Relaxed structures from a DFT study of Ni on Si's site in SiC (F-43m)

They can include metastable forms and reference structures, such as a clean host or a free molecule. Learned potentials proposed many of the starting structures, and made any amorphous part.

A periodic cell (C72NiSi71, charge +1, atomic moments summing to 0.7 μB), relaxed in r2SCAN:
144
Lattice="-8.7134 -6.535 6.535 -8.7134 -6.535 -6.535 8.7134 -6.535 6.535" pbc="T T T"
C -9.854 -7.624 -5.39
Si -8.7 -8.712 -4.345
Si -6.53 -6.571 -4.349
C -9.805 -9.8 -3.266
C -7.623 -7.629 -3.255
C -5.45 -5.448 -3.271
Si -10.894 -8.709 -2.176
Si -6.53 -8.722 -2.167
Si -4.354 -6.547 -2.176
C -11.98 -9.802 -1.092
C -7.623 -9.804 -1.086
C -3.261 -9.814 -1.087
C -9.805 -7.624 -1.088
C -5.441 -7.63 -1.085
C -3.267 -5.447 -1.094
Si -10.891 -10.893 -0.003
Si -6.537 -10.894 0.003
Si -2.182 -10.901 0.033
Si -8.714 -8.714 0
Si -4.353 -8.716 0.01
Si 0 -8.715 0
Si -6.533 -6.535 0
Si -2.174 -6.537 -0.003
Si -4.355 -4.356 -0.01
Si 0 -4.356 0
Si -2.185 -2.173 -0.016
Ni 0 -0.049 0
C -11.979 -11.983 1.089
C -7.625 -11.981 1.09
C -3.281 -11.982 1.1
C 1.102 -11.97 1.107
C -9.803 -9.805 1.086
C -5.447 -9.803 1.092
C -1.092 -9.803 1.094
C -7.622 -7.625 1.088
C -3.262 -7.623 1.087
C 1.086 -7.628 1.089
C -5.439 -5.443 1.083
C -1.088 -5.443 1.086
C -3.266 -3.263 1.09
C 1.088 -3.261 1.09
Si -4.358 -15.242 2.178
Si -10.89 -13.074 2.179
Si -6.537 -13.068 2.178
Si -2.203 -13.053 2.205
Si -13.071 -10.899 2.172
Si -8.718 -10.894 2.176
Si -4.367 -10.888 2.188
Si -0.031 -10.898 2.187
Si -10.897 -8.722 2.167
Si -6.533 -8.709 2.176
Si -2.181 -8.707 2.184
Si 2.171 -8.719 2.173
Si -8.711 -6.535 2.169
Si -4.347 -6.529 2.169
Si -0.001 -6.535 2.178
Si -2.174 -4.355 2.175
Si 2.179 -4.359 2.183
C -11.975 -14.166 3.272
C -7.623 -14.158 3.267
C -3.283 -14.157 3.282
C -9.802 -11.982 3.268
C -5.453 -11.978 3.273
C -1.099 -11.98 3.283
C -11.984 -9.806 3.263
C -7.622 -9.801 3.266
C -3.27 -9.801 3.271
C 1.086 -9.81 3.265
C -9.803 -7.629 3.255
C -5.43 -7.622 3.252
C -1.09 -7.622 3.268
C 3.261 -7.631 3.263
C -3.261 -5.443 3.262
C 1.089 -5.446 3.267
C 3.271 -3.271 3.272
Si -8.727 -8.712 4.345
Si 4.346 -8.722 4.349
Si -6.51 -6.518 4.33
Si -4.347 -4.352 4.348
Si -10.884 -15.255 4.362
Si -6.532 -15.243 4.351
Si -8.713 -13.071 4.357
Si -4.367 -13.063 4.366
Si -0.003 -13.07 4.366
Si -10.893 -10.895 4.352
Si -6.54 -10.89 4.36
Si -2.187 -10.886 4.369
Si 2.172 -10.898 4.357
Si -4.355 -8.707 4.357
Si -0.008 -8.712 4.359
Si -2.177 -6.532 4.357
Si 2.176 -6.538 4.356
Si 0.004 -4.358 4.359
Si 4.357 -4.365 4.362
C -7.621 -16.338 5.441
C -9.8 -14.164 5.446
C -5.452 -14.158 5.448
C -7.626 -11.979 5.448
C 1.089 -11.983 5.447
C -9.802 -9.796 5.444
C -5.448 -9.799 5.444
C -1.091 -9.801 5.45
C 3.264 -9.806 5.441
C -7.572 -7.624 5.389
C -3.265 -7.623 5.447
C 1.088 -7.626 5.443
C 5.434 -7.629 5.442
C -5.433 -5.446 5.435
C -1.088 -5.445 5.445
C 3.265 -5.448 5.446
C -3.275 -11.978 5.452
Si -6.531 -17.436 6.503
Si -4.361 -15.251 6.525
Si -6.54 -13.071 6.538
Si -2.181 -13.07 6.535
Si -4.359 -10.89 6.545
Si 0 -10.891 6.535
Si -2.178 -8.712 6.54
Si 2.177 -8.713 6.531
Si -4.35 -6.535 6.534
Si 0 -6.536 6.535
Si 4.349 -6.535 6.536
Si -6.529 -8.708 6.551
C -5.452 -16.347 7.622
C -3.272 -14.165 7.62
C -5.447 -11.982 7.629
C -1.089 -11.983 7.623
C -3.264 -9.806 7.63
C 1.092 -9.802 7.62
C -5.435 -7.629 7.629
C -1.088 -7.626 7.627
C 3.265 -7.623 7.623
Si -4.36 -13.082 8.711
Si -2.173 -10.898 8.714
Si 2.187 -10.886 8.701
Si -4.346 -8.722 8.722
Si 0.007 -8.713 8.711
C -3.263 -11.984 9.806
C 1.099 -11.981 9.787
C -1.086 -9.811 9.805
C 3.269 -9.801 9.799
Si -2.183 -13.107 10.884
Si 0.031 -10.898 10.883
C -1.101 -11.971 11.964

A periodic cell (C36NiSi35, charge +2), relaxed in HSE06:
72
Lattice="0 -4.3567 8.7134 8.7134 0 4.3567 -4.3567 8.7134 0" pbc="T T T"
C 1.113 1.113 1.113
C -1.09 3.272 1.09
Si 2.196 -0.037 2.195
Si -0.038 2.188 2.197
Si -2.179 4.353 2.191
Si 0.001 6.523 2.178
C 1.091 -1.089 3.275
C -1.095 1.089 3.281
C 3.262 1.093 3.262
C 1.095 3.263 3.267
C -1.089 5.444 3.268
C 3.271 5.432 3.265
C 1.084 7.621 3.264
Si 2.166 6.515 4.312
Si 0.005 0 4.368
Si 4.349 -0.004 4.355
Si 2.177 2.176 4.362
Si 6.518 2.19 4.397
Si 4.358 4.345 4.363
Si -0.004 4.358 4.354
Si -2.167 6.536 4.359
C 3.269 -1.089 5.446
C 1.087 1.09 5.446
C 5.433 1.09 5.444
C 3.268 3.267 5.444
C -3.266 5.447 5.438
C 5.448 5.436 5.448
C 1.103 5.454 5.444
C 3.271 7.625 5.442
C -1.094 3.265 5.451
Si 0.04 -2.163 6.52
Si 4.365 -2.17 6.527
Si 2.183 0.008 6.53
Si 6.519 0.04 6.547
Si 0.004 2.182 6.536
Si 4.347 2.183 6.54
Si -2.165 4.396 6.524
Si 2.182 4.354 6.53
Si 4.4 6.522 6.548
C 1.088 -1.08 7.623
C 5.452 -1.091 7.622
C -1.099 1.099 7.619
C 3.267 1.088 7.623
C -3.269 3.265 7.624
C 1.09 3.269 7.62
C 5.443 3.266 7.626
C -1.074 5.449 7.623
C 3.265 5.456 7.613
Ni 0.002 -4.338 8.714
Si 2.195 -2.164 8.675
Si 6.54 -2.178 8.713
Si -0.002 0.008 8.716
Si 4.351 0.004 8.708
Si 2.173 2.173 8.702
Si 6.526 2.185 8.72
Si 0.012 4.351 8.712
Si 4.359 4.357 8.704
Si -2.167 2.165 8.755
C 5.454 -3.264 9.808
C 3.27 -1.093 9.808
C 7.617 -1.093 9.81
C 1.089 1.087 9.801
C 5.444 1.095 9.816
C -1.082 3.266 9.803
C 3.265 3.266 9.789
Si 4.359 -2.184 10.892
Si 2.171 -0.008 10.883
Si 6.533 0.001 10.899
Si 4.312 2.159 10.874
Si 2.166 4.315 10.874
C 7.609 -3.26 11.965
C 5.451 -1.098 11.977

A periodic cell (C36NiSi35, net moment 2 μB), relaxed in HSE06:
72
Lattice="0 -4.3567 8.7134 8.7134 0 4.3567 -4.3567 8.7134 0" pbc="T T T"
C 1.117 1.141 1.103
C -1.097 3.28 1.088
Si 2.175 -0.029 2.166
Si -0.029 2.186 2.173
Si -2.183 4.361 2.184
Si 2.178 4.354 2.177
Si 0.005 6.532 2.181
C 1.085 -1.093 3.266
C -1.098 1.092 3.264
C 3.258 1.085 3.257
C 1.09 3.265 3.262
C -1.088 5.445 3.268
C 3.264 5.442 3.27
C 1.091 7.622 3.271
Si -0.001 0.007 4.348
Ni 4.347 8.695 4.349
Si 4.356 -0.001 4.354
Si 2.175 2.176 4.352
Si 6.525 2.191 4.365
Si 0 4.353 4.354
Si 4.351 4.359 4.361
Si -2.176 6.535 4.356
Si 2.18 6.532 4.36
C 3.27 -1.089 5.444
C 1.089 1.09 5.442
C 5.436 1.093 5.445
C -1.084 3.268 5.438
C 3.262 3.264 5.444
C -3.263 5.449 5.448
C 1.089 5.439 5.442
C 5.446 5.441 5.447
C 3.228 7.583 5.496
Si 0.01 -2.165 6.53
Si 4.366 -2.176 6.532
Si 2.185 0.008 6.529
Si 6.529 -0.001 6.531
Si 0 2.179 6.533
Si 4.354 2.182 6.537
Si -2.174 4.356 6.536
Si 2.181 4.358 6.537
Si 4.355 6.525 6.537
C 1.098 -1.078 7.616
C 5.439 -1.088 7.632
C -1.078 1.078 7.622
C 3.267 1.093 7.628
C -3.208 3.23 7.599
C 1.09 3.267 7.624
C 5.444 3.268 7.629
C -1.077 5.446 7.618
C 3.268 5.436 7.636
Si 2.186 -2.172 8.685
Si 6.539 -2.176 8.715
Si 0.006 0 8.712
Si 4.354 0 8.713
Si -2.171 2.165 8.715
Si 2.181 2.184 8.717
Si 6.532 2.18 8.718
Si 0.006 4.357 8.714
Si 4.358 4.355 8.724
C 5.452 -3.267 9.809
C 3.267 -1.089 9.803
C 7.626 -1.078 9.793
C 1.093 1.088 9.802
C 5.443 1.087 9.806
C -1.08 3.258 9.797
C 3.272 3.266 9.814
Si 4.356 -2.179 10.891
Si 6.535 -0.002 10.894
Si 4.356 2.175 10.903
Si 2.191 4.352 10.909
C 7.603 -3.194 11.966
C 5.432 -1.082 11.981

A periodic cell (C36NiSi35, charge -1, net moment 3 μB), relaxed in HSE06:
72
Lattice="0 -4.3567 8.7134 8.7134 0 4.3567 -4.3567 8.7134 0" pbc="T T T"
Ni 0.001 0.002 0
C 1.144 1.142 1.143
C -1.088 3.268 1.09
Si 2.178 0.008 2.176
Si 0.01 2.177 2.174
Si -2.177 4.357 2.176
Si 2.182 4.359 2.182
Si 0 6.537 2.179
C 1.092 -1.09 3.268
C -1.087 1.093 3.264
C 3.279 1.088 3.278
C 1.092 3.278 3.275
C -1.089 5.446 3.267
C 3.265 5.449 3.269
C 1.088 7.623 3.268
Si 0.001 0.004 4.348
Si 6.539 2.178 4.349
Si 4.365 0.002 4.361
Si -2.175 2.176 4.356
Si 2.182 2.182 4.355
Si 0.001 4.356 4.357
Si 4.354 4.366 4.357
Si -2.18 6.535 4.357
Si 2.181 6.54 4.366
C 3.269 -1.09 5.446
C 1.092 1.089 5.443
C 5.448 1.091 5.449
C -1.083 3.266 5.436
C 3.268 3.27 5.449
C -3.267 5.445 5.444
C 1.08 5.439 5.446
C 5.447 5.445 5.448
C 3.217 7.574 5.497
Si -0.007 -2.181 6.536
Si 4.356 -2.18 6.538
Si 2.179 -0.002 6.535
Si 6.54 -0.007 6.532
Si -0.001 2.177 6.532
Si 4.359 2.179 6.535
Si -2.184 4.347 6.537
Si 2.177 4.359 6.537
Si 4.35 6.539 6.533
C 1.094 -1.092 7.622
C 5.436 -1.089 7.629
C -1.079 1.078 7.625
C 3.266 1.09 7.623
C -3.217 3.215 7.574
C 1.086 3.265 7.624
C 5.447 3.267 7.625
C -1.093 5.444 7.62
C 3.268 5.435 7.635
Si 2.177 -2.183 8.721
Si 6.533 -2.178 8.713
Si 0.005 -0.007 8.712
Si 4.357 0 8.714
Si -2.181 2.181 8.706
Si 2.179 2.179 8.716
Si -0.008 4.357 8.71
Si 4.356 4.353 8.72
C 5.434 -3.269 9.793
C 3.274 -1.078 9.803
C 7.626 -1.08 9.79
C 1.09 1.088 9.803
C 5.445 1.083 9.793
C -1.089 3.265 9.802
C 3.265 3.263 9.805
Si 4.357 -2.174 10.893
Si 6.536 0.001 10.889
Si 4.364 2.18 10.896
Si 2.18 4.365 10.895
C 7.571 -3.215 11.928
C 5.438 -1.077 11.983

A periodic cell (C36NiSi35, charge -2, net moment 2 μB), relaxed in HSE06:
72
Lattice="0 -4.3567 8.7134 8.7134 0 4.3567 -4.3567 8.7134 0" pbc="T T T"
C -1.088 3.268 1.092
C 1.153 1.153 1.157
Si 2.172 0.022 2.17
Si 0.021 2.165 2.165
Si -2.178 4.36 2.172
Si 2.187 4.365 2.187
Si 0.001 6.543 2.179
C 1.091 -1.088 3.266
C -1.087 1.095 3.265
C 3.284 1.09 3.284
C 1.092 3.285 3.274
C -1.089 5.449 3.265
C 3.264 5.461 3.271
C 1.087 7.626 3.27
Si 0 0.006 4.345
Si 6.546 2.169 4.34
Si 4.369 0.005 4.364
Si -2.17 2.176 4.355
Si 2.182 2.186 4.352
Si 0.007 4.357 4.355
Si 4.352 4.377 4.355
Si -2.184 6.536 4.356
Si 2.181 6.551 4.385
C 3.269 -1.089 5.445
C 1.096 1.09 5.442
C -1.07 3.27 5.423
C 3.268 3.275 5.45
C -3.266 5.444 5.441
C 1.073 5.436 5.449
C 5.446 5.453 5.448
C 5.446 1.093 5.455
C 3.177 7.562 5.538
Si -0.02 -2.193 6.544
Si 4.355 -2.18 6.543
Si 2.175 -0.007 6.538
Si 6.54 -0.014 6.534
Si -0.002 2.177 6.529
Si 4.359 2.18 6.535
Si -2.181 4.337 6.533
Si 2.175 4.362 6.54
Si 4.332 6.547 6.533
C -3.166 3.186 7.523
C 1.095 -1.099 7.623
C 5.425 -1.084 7.638
C -1.068 1.068 7.624
C 3.263 1.09 7.624
C 1.086 3.264 7.625
C 5.447 3.268 7.625
C -1.093 5.441 7.618
C 3.267 5.43 7.642
Si 2.169 -2.196 8.733
Si 6.528 -2.174 8.714
Si 0.008 -0.015 8.712
Si 4.354 -0.004 8.718
Si -2.178 2.184 8.687
Si 2.18 2.181 8.72
Si -0.014 4.359 8.709
Si 4.355 4.352 8.725
C 5.427 -3.27 9.789
C 3.271 -1.074 9.805
C 7.629 -1.076 9.786
C 1.089 1.088 9.804
C 5.444 1.077 9.783
C -1.09 3.264 9.801
C 3.266 3.262 9.808
Si 4.357 -2.169 10.894
Si 6.535 0 10.886
Si 4.383 2.186 10.894
Si 2.184 4.38 10.903
C 7.555 -3.2 11.919
C 5.432 -1.068 11.987
Ni 4.366 4.315 13.061

A periodic cell (C36NiSi35, charge -4), relaxed in HSE06:
72
Lattice="0 -4.3567 8.7134 8.7134 0 4.3567 -4.3567 8.7134 0" pbc="T T T"
C -1.094 3.265 1.086
C 1.165 1.153 1.167
Si 2.147 0.007 2.146
Si 0.012 2.14 2.141
Si -2.183 4.351 2.163
Si 2.179 4.354 2.179
Si -0.009 6.537 2.174
C 1.088 -1.097 3.269
C -1.091 1.092 3.263
C 3.276 1.078 3.279
C 1.082 3.279 3.27
C -1.095 5.439 3.261
C 3.25 5.442 3.264
C 1.074 7.618 3.262
Si -0.008 0 4.339
Si 6.562 2.144 4.333
Si 2.173 2.176 4.339
Si 4.349 4.369 4.347
Si 4.362 -0.002 4.358
Si -0.003 4.351 4.356
Si -2.194 6.526 4.352
Si 2.2 6.564 4.37
C 3.262 -1.099 5.444
C 1.087 1.086 5.437
C 5.44 1.085 5.445
C -1.088 3.269 5.427
C 3.259 3.266 5.443
C -3.275 5.437 5.432
C 1.068 5.433 5.434
C 5.439 5.436 5.447
C 3.181 7.542 5.523
Si 2.165 -0.013 6.532
Si 6.563 -0.016 6.502
Si -0.019 2.171 6.526
Si 4.357 2.169 6.524
Si 2.171 4.365 6.529
Si 0 6.523 6.538
Si 4.333 6.558 6.504
Si -0.025 -2.216 6.555
Si -2.22 4.337 6.561
C -3.197 3.181 7.536
C 1.091 -1.1 7.616
C 5.427 -1.085 7.626
C -1.082 1.068 7.624
C 3.258 1.084 7.615
C 1.08 3.258 7.614
C 5.442 3.257 7.62
C -1.096 5.437 7.612
C 3.268 5.425 7.633
Ni -0.002 -4.351 8.709
Si 2.143 -2.225 8.725
Si 6.527 -2.182 8.706
Si -0.002 -0.015 8.702
Si 4.353 -0.007 8.713
Si -2.217 2.199 8.69
Si 2.172 2.173 8.712
Si 6.535 2.165 8.714
Si 4.346 4.346 8.718
Si -0.022 4.355 8.701
C 5.423 -3.282 9.778
C 3.264 -1.08 9.796
C 7.623 -1.082 9.78
C 1.082 1.081 9.798
C 5.43 1.075 9.781
C -1.091 3.255 9.795
C 3.255 3.251 9.795
Si 4.35 -2.184 10.883
Si 6.527 -0.002 10.884
Si 4.365 2.195 10.916
Si 2.195 4.368 10.912
C 7.532 -3.197 11.888
C 5.428 -1.078 11.979

A periodic cell (C36NiSi35, charge -3, net moment 1 μB), relaxed in HSE06:
72
Lattice="0 -4.3567 8.7134 8.7134 0 4.3567 -4.3567 8.7134 0" pbc="T T T"
C -1.088 3.267 1.091
C 1.187 1.173 1.172
Si 2.162 0.018 2.157
Si 0.035 2.169 2.16
Si -2.178 4.356 2.171
Si -0.002 6.544 2.18
C 1.094 -1.092 3.267
C -1.082 1.097 3.252
C 3.286 1.084 3.288
C 1.095 3.289 3.278
C -1.09 5.446 3.267
C 3.257 5.455 3.271
C 1.081 7.623 3.27
Si 0 0.005 4.337
Si 2.186 2.184 4.35
Si 6.545 2.172 4.33
Si 4.37 0.004 4.364
Si -2.168 2.173 4.353
Si 0.002 4.354 4.359
Si 4.351 4.38 4.354
Si -2.188 6.534 4.358
Si 2.189 6.558 4.382
C 3.269 -1.092 5.448
C 1.094 1.091 5.439
C -1.079 3.268 5.429
C -3.269 5.443 5.446
C 1.071 5.43 5.444
C 5.45 1.093 5.453
C 3.269 3.274 5.45
C 5.447 5.443 5.452
C 3.176 7.539 5.526
Si 2.173 -0.006 6.537
Si 6.549 -0.024 6.519
Si -0.007 2.174 6.533
Si 4.362 2.177 6.534
Si 2.177 4.365 6.541
Si 0 6.526 6.543
Si 4.336 6.558 6.512
Si -0.023 -2.2 6.559
Si -2.202 4.332 6.558
C -3.174 3.173 7.544
C 1.098 -1.094 7.62
C 5.428 -1.088 7.635
C -1.067 1.067 7.63
C 3.264 1.091 7.624
C 1.086 3.262 7.624
C 5.447 3.265 7.626
C -1.093 5.441 7.62
C 3.275 5.429 7.643
Si 2.16 -2.204 8.731
Si 6.533 -2.178 8.713
Si 0.008 -0.016 8.709
Si 4.362 0 8.718
Si -2.197 2.193 8.694
Si 2.18 2.181 8.723
Ni -4.336 4.362 8.704
Si -0.016 4.358 8.708
Si 4.353 4.35 8.73
C 5.425 -3.274 9.783
C 3.277 -1.068 9.8
C 7.632 -1.074 9.78
C 1.088 1.086 9.805
C 5.448 1.081 9.781
C -1.087 3.262 9.801
C 3.263 3.259 9.813
Si 4.356 -2.172 10.892
Si 2.19 0.006 10.897
Si 6.539 0.002 10.887
Si 4.384 2.189 10.912
Si 2.185 4.381 10.915
C 7.523 -3.176 11.898
C 5.427 -1.06 11.983

A periodic cell (C36NiSi35, charge +1, net moment 1 μB), relaxed in DD-RSH-CAM:
72
Lattice="0 -4.3567 8.7134 8.7134 0 4.3567 -4.3567 8.7134 0" pbc="T T T"
C -1.093 3.275 1.097
C 1.149 1.168 1.172
Si 2.194 -0.01 2.198
Si -0.019 2.192 2.197
Si -2.178 4.362 2.19
Si 2.178 4.359 2.182
Si 0.004 6.535 2.181
C 1.095 -1.082 3.278
C -1.096 1.096 3.277
C 3.274 1.097 3.28
C 1.098 3.277 3.276
C -1.088 5.453 3.27
C 3.27 5.452 3.268
C 1.087 7.627 3.268
Si 0.006 4.366 4.349
Si 2.168 6.532 4.339
Si 0.002 0.01 4.362
Si 4.36 0.002 4.365
Si -2.179 2.187 4.361
Si 2.18 2.186 4.366
Si 6.52 2.196 4.381
Si 4.356 4.367 4.365
Si -2.17 6.543 4.361
C 1.093 1.091 5.448
C -1.07 3.268 5.431
C -3.262 5.452 5.449
C 1.094 5.454 5.45
C 3.271 -1.084 5.451
C 5.438 1.097 5.455
C 3.269 3.278 5.45
C 5.451 5.452 5.452
C 3.204 7.583 5.518
Si 0.019 -2.161 6.532
Si 4.362 -2.169 6.535
Si 2.183 0.008 6.537
Si 0.008 2.182 6.535
Si 4.351 2.188 6.542
Si -2.144 4.378 6.506
Si 2.182 4.363 6.537
Si 6.517 0.021 6.555
Si 4.38 6.533 6.556
C -3.15 3.159 7.515
C 1.097 -1.085 7.627
C 5.437 -1.089 7.636
C -1.071 1.077 7.622
C 3.267 1.094 7.627
C 1.09 3.273 7.625
C 5.446 3.271 7.629
C 3.268 5.446 7.633
C -1.085 5.451 7.625
Si 2.192 -2.163 8.704
Si 6.536 -2.175 8.717
Si 0.01 -0.003 8.724
Si 4.35 0.002 8.712
Si -2.144 2.153 8.735
Si 2.176 2.181 8.71
Ni -4.305 4.315 8.669
Si 0.002 4.357 8.711
Si 4.365 4.358 8.721
C 5.44 -3.261 9.802
C 3.274 -1.079 9.814
C 7.622 -1.083 9.802
C 1.093 1.091 9.806
C 5.45 1.081 9.796
C -1.085 3.269 9.807
C 3.265 3.269 9.802
Si 4.358 -2.174 10.9
Si 6.536 0.001 10.898
Si 4.34 2.154 10.864
Si 2.166 4.346 10.885
C 7.551 -3.194 11.932
C 5.438 -1.075 11.986

A periodic cell (C36NiSi35, net moment 2 μB), relaxed in DD-RSH-CAM:
72
Lattice="0 -4.3567 8.7134 8.7134 0 4.3567 -4.3567 8.7134 0" pbc="T T T"
C -1.093 3.276 1.089
C 1.166 1.172 1.167
Si 2.189 -0.033 2.193
Si -0.029 2.192 2.189
Si -2.18 4.361 2.181
Si 2.179 4.358 2.178
Si 0.007 6.532 2.181
C 1.088 -1.097 3.275
C -1.094 1.093 3.27
C 3.27 1.092 3.268
C 1.091 3.274 3.269
C -1.088 5.447 3.27
C 3.266 5.444 3.271
C 1.091 7.628 3.269
Si -0.001 0.003 4.353
Si 4.362 -0.002 4.361
Si 2.178 2.18 4.356
Si 6.532 2.187 4.351
Si -0.001 4.359 4.359
Si 4.354 4.359 4.356
Si -2.177 6.531 4.364
Si 2.181 6.536 4.36
C 3.269 -1.088 5.446
C 1.09 1.092 5.439
C 5.445 1.092 5.445
C -1.082 3.266 5.436
C 3.267 3.268 5.445
C -3.27 5.443 5.443
C 1.09 5.444 5.445
C 5.443 5.44 5.45
C 3.229 7.58 5.509
Si -0.004 -2.171 6.524
Si 4.359 -2.178 6.534
Si 2.179 0.006 6.53
Si 6.531 -0.003 6.54
Si 0 2.175 6.533
Si 4.358 2.181 6.534
Si -2.178 4.352 6.528
Si 2.177 4.353 6.537
Si 4.351 6.525 6.543
C 1.091 -1.083 7.614
C 5.433 -1.088 7.629
C -1.082 1.078 7.623
C 3.268 1.091 7.621
C -3.207 3.219 7.582
C 1.087 3.263 7.624
C 5.446 3.268 7.625
C -1.085 5.441 7.619
C 3.265 5.433 7.633
Si 2.19 -2.165 8.682
Si 6.534 -2.178 8.71
Si 0.004 -0.001 8.71
Si 4.357 0.004 8.711
Si -2.175 2.165 8.712
Si 2.179 2.176 8.715
Si 6.532 2.18 8.716
Si 0.001 4.354 8.713
Si 4.354 4.353 8.717
C 5.441 -3.267 9.798
C 3.271 -1.084 9.804
C 7.623 -1.08 9.787
C 1.091 1.086 9.803
C 5.441 1.089 9.802
C -1.085 3.26 9.802
C 3.268 3.264 9.805
Si 4.359 -2.177 10.89
Si 6.535 0 10.886
Si 4.356 2.176 10.893
Si 2.184 4.36 10.893
C 7.586 -3.197 11.936
C 5.437 -1.08 11.979
Ni 4.341 4.33 13.052

A periodic cell (C36NiSi35, charge -1, net moment 3 μB), relaxed in DD-RSH-CAM:
72
Lattice="0 -4.3567 8.7134 8.7134 0 4.3567 -4.3567 8.7134 0" pbc="T T T"
Ni 0 0 0
C 1.144 1.141 1.146
C -1.087 3.268 1.091
Si 2.182 0.01 2.178
Si 0.014 2.18 2.178
Si -2.178 4.359 2.176
Si 2.184 4.36 2.181
Si 0.002 6.539 2.177
C 1.091 -1.086 3.268
C -1.085 1.095 3.266
C 3.28 1.089 3.279
C 1.094 3.281 3.277
C -1.086 5.446 3.266
C 3.264 5.45 3.27
C 1.089 7.625 3.269
Si 6.536 2.182 4.346
Si 0 0.005 4.351
Si 4.364 0.003 4.361
Si -2.175 2.177 4.357
Si 2.183 2.181 4.356
Si 0.005 4.358 4.358
Si 4.354 4.367 4.357
Si -2.179 6.536 4.354
Si 2.181 6.54 4.37
C 3.269 -1.09 5.446
C 1.093 1.091 5.445
C -1.079 3.267 5.432
C 3.269 3.27 5.448
C -3.267 5.445 5.442
C 1.082 5.439 5.447
C 5.446 5.447 5.447
C 5.449 1.091 5.45
C 3.214 7.574 5.503
Si -0.011 -2.181 6.534
Si 2.178 -0.003 6.536
Si 6.538 -0.008 6.539
Si -0.003 2.176 6.534
Si 4.36 2.18 6.536
Si -2.182 4.343 6.532
Si 2.179 4.36 6.539
Si 0 6.532 6.538
Si 4.347 6.538 6.536
C 1.094 -1.096 7.623
C 5.433 -1.09 7.63
C -1.079 1.075 7.624
C 3.266 1.089 7.623
C -3.216 3.214 7.571
C 1.087 3.265 7.622
C 5.448 3.268 7.626
C -1.094 5.441 7.617
C 3.268 5.437 7.636
Si 2.179 -2.186 8.723
Si 6.532 -2.176 8.715
Si 0.004 -0.008 8.71
Si 4.357 -0.002 8.715
Si -2.18 2.178 8.7
Si 2.178 2.179 8.716
Si -0.008 4.356 8.708
Si 4.354 4.354 8.719
C 5.431 -3.27 9.79
C 3.271 -1.079 9.801
C 7.626 -1.078 9.791
C 1.089 1.086 9.802
C 5.445 1.081 9.79
C -1.09 3.264 9.8
C 3.267 3.262 9.805
Si 4.356 -2.174 10.89
Si 6.533 0 10.889
Si 4.367 2.177 10.893
Si 2.178 4.368 10.891
C 7.568 -3.213 11.927
C 5.433 -1.078 11.983

A periodic cell (C36NiSi35, charge -2, net moment 2 μB), relaxed in DD-RSH-CAM:
72
Lattice="0 -4.3567 8.7134 8.7134 0 4.3567 -4.3567 8.7134 0" pbc="T T T"
C -1.087 3.27 1.09
C 1.165 1.173 1.174
Si 2.172 0.028 2.174
Si 0.025 2.175 2.169
Si -2.177 4.359 2.171
Si 2.185 4.365 2.188
Si -0.001 6.545 2.181
C 1.091 -1.088 3.265
C -1.084 1.095 3.258
C 3.287 1.088 3.287
C 1.093 3.289 3.28
C -1.091 5.449 3.267
C 3.262 5.458 3.273
C 1.088 7.626 3.272
Si -0.001 0.008 4.34
Si 6.543 2.176 4.337
Si 4.369 0.005 4.366
Si -2.17 2.172 4.351
Si 2.183 2.185 4.354
Si 0.005 4.358 4.357
Si 4.351 4.376 4.357
Si -2.187 6.535 4.357
Si 2.181 6.547 4.388
C 3.267 -1.091 5.447
C 1.095 1.088 5.441
C -1.071 3.267 5.422
C -3.268 5.442 5.447
C 1.069 5.434 5.449
C 5.445 5.45 5.448
C 5.451 1.091 5.452
C 3.267 3.273 5.452
C 3.181 7.55 5.534
Si -0.026 -2.184 6.541
Si 4.352 -2.183 6.543
Si 2.176 -0.005 6.538
Si 6.544 -0.02 6.53
Si -0.001 2.174 6.53
Si 4.363 2.178 6.534
Si -2.179 4.33 6.532
Si 2.172 4.36 6.541
Si 4.33 6.543 6.533
C -3.16 3.159 7.517
C 1.096 -1.098 7.624
C 5.425 -1.086 7.633
C -1.065 1.065 7.625
C 3.264 1.093 7.624
C 1.083 3.263 7.627
C 5.448 3.268 7.625
C -1.101 5.441 7.621
C 3.268 5.425 7.644
Si 2.173 -2.187 8.741
Si 6.526 -2.176 8.711
Si 0.01 -0.014 8.712
Si 4.358 -0.002 8.714
Si -2.176 2.175 8.689
Si 2.18 2.182 8.722
Ni -4.336 4.331 8.692
Si 4.355 4.35 8.727
Si -0.017 4.36 8.709
C 5.423 -3.27 9.787
C 3.276 -1.067 9.804
C 7.629 -1.074 9.779
C 1.089 1.09 9.806
C 5.446 1.073 9.778
C -1.093 3.266 9.802
C 3.267 3.262 9.812
Si 4.356 -2.167 10.894
Si 6.536 0 10.885
Si 4.383 2.174 10.893
Si 2.18 4.385 10.902
C 7.537 -3.18 11.905
C 5.429 -1.064 11.987
